Relaxed structures: TiTaNb4N6

The amount of C in TiTaNb4N6 was varied, by putting it in place of one N atom (site 1 of 6) in cells of 36 and 12 atoms. In each cell the atoms and the lattice relaxed.

TiTaNb4N6 (P3m1), relaxed in r2SCAN (VASP):
{"group": "P3m1", "cell": {"a": 2.943, "c": 17.078}, "sites": [["N", "1c", "2/3", "1/3", 0.0026], ["N", "1c", "2/3", "1/3", 0.1638], ["N", "1c", "2/3", "1/3", 0.3309], ["N", "1c", "2/3", "1/3", 0.499], ["N", "1c", "2/3", "1/3", 0.6674], ["N", "1c", "2/3", "1/3", 0.8362], ["Nb", "1a", 0, 0, 0.246], ["Nb", "1a", 0, 0, 0.4146], ["Nb", "1a", 0, 0, 0.5832], ["Nb", "1a", 0, 0, 0.7518], ["Ta", "1a", 0, 0, 0.9208], ["Ti", "1a", 0, 0, 0.0837]]}

C substituting for N (site 1 of 6) in TiTaNb4N6 (P3m1), 5.56% C, relaxed in r2SCAN (VASP):
{"group": "P31m", "cell": {"a": 5.109, "c": 17.07}, "sites": [["C", "1a", 0, 0, 0.0035], ["N", "1a", 0, 0, 0.1649], ["N", "1a", 0, 0, 0.3311], ["N", "1a", 0, 0, 0.4991], ["N", "1a", 0, 0, 0.6672], ["N", "1a", 0, 0, 0.8356], ["N", "2b", "1/3", "2/3", 0.0025], ["N", "2b", "1/3", "2/3", 0.1642], ["N", "2b", "1/3", "2/3", 0.3311], ["N", "2b", "1/3", "2/3", 0.4991], ["N", "2b", "1/3", "2/3", 0.6672], ["N", "2b", "1/3", "2/3", 0.8354], ["Nb", "3c", 0, 0.3332, 0.2461], ["Nb", "3c", 0, 0.3333, 0.7518], ["Nb", "3c", 0, 0.3333, 0.5832], ["Nb", "3c", 0, 0.3333, 0.4147], ["Ta", "3c", 0, 0.3334, 0.921], ["Ti", "3c", 0, 0.3339, 0.0832]]}

C substituting for N (site 1 of 6) in TiTaNb4N6 (P3m1), 5.56% C, relaxed in PBE (Quantum ESPRESSO):
{"group": "P31m", "cell": {"a": 5.121, "c": 17.107}, "sites": [["C", "1a", 0, 0, 0.9967], ["N", "1a", 0, 0, 0.1645], ["N", "1a", 0, 0, 0.3329], ["N", "1a", 0, 0, 0.5009], ["N", "1a", 0, 0, 0.6688], ["N", "1a", 0, 0, 0.8349], ["N", "2b", "1/3", "2/3", 0.1647], ["N", "2b", "1/3", "2/3", 0.3328], ["N", "2b", "1/3", "2/3", 0.5009], ["N", "2b", "1/3", "2/3", 0.6688], ["N", "2b", "1/3", "2/3", 0.8355], ["N", "2b", "1/3", "2/3", 0.9978], ["Nb", "3c", 0, 0.6667, 0.5853], ["Nb", "3c", 0, 0.6667, 0.4168], ["Nb", "3c", 0, 0.6667, 0.2484], ["Nb", "3c", 0, 0.6668, 0.7539], ["Ta", "3c", 0, 0.6667, 0.0791], ["Ti", "3c", 0, 0.6662, 0.9166]]}

C substituting for N (site 1 of 6) in TiTaNb4N6 (P3m1), 16.7% C, relaxed in r2SCAN (VASP):
12
Lattice="2.9623 0 0 -1.4811 2.5654 0 0 0 17.0667" pbc="T T T"
C 1.481 0.855 0.054
Ti 0 0 1.408
N 1.481 0.855 2.83
Nb 0 0 4.205
N 1.481 0.855 5.658
Nb 0 0 7.08
N 1.481 0.855 8.518
Nb 0 0 9.953
N 1.481 0.855 11.38
Nb 0 0 12.825
N 1.481 0.855 14.235
Ta 0 0 15.721

C substituting for N (site 1 of 6) in TiTaNb4N6 (P3m1), 16.7% C, relaxed in PBE (Quantum ESPRESSO):
12
Lattice="2.9689 0 0 -1.4844 2.5711 0 0 0 17.1023" pbc="T T T"
C 1.484 0.857 0.048
Ti 0 0 1.414
N 1.484 0.857 2.843
Nb 0 0 4.214
N 1.484 0.857 5.672
Nb 0 0 7.095
N 1.484 0.857 8.536
Nb 0 0 9.973
N 1.484 0.857 11.403
Nb 0 0 12.85
N 1.484 0.857 14.261
Ta 0 0 15.753
